Relaxed structures: USbBi

In USbBi, a fraction x of the Bi atoms was replaced by As. Every composition used one cell of 12 atoms with 4 of these sites, and the atoms and the lattice relaxed.

U2Sb2BiAs (P-4m2), spin-polarized, relaxed in PBEsol (VASP):
{"group": "P-4m2", "cell": {"a": 4.205, "c": 8.498}, "sites": [["As", "1a", 0, 0, 0], ["Bi", "1b", 0.5, 0.5, 0], ["Sb", "2g", 0, 0.5, 0.6417], ["U", "2g", 0, 0.5, 0.2774]]}

USbAs (P4/nmm), spin-polarized, relaxed in PBEsol (VASP):
{"group": "P4/nmm", "origin": 2, "cell": {"a": 4.09, "c": 8.26}, "sites": [["As", "2a", 0.25, 0.75, 0], ["Sb", "2c", 0.25, 0.25, 0.3647], ["U", "2c", 0.25, 0.25, 0.7455]]}
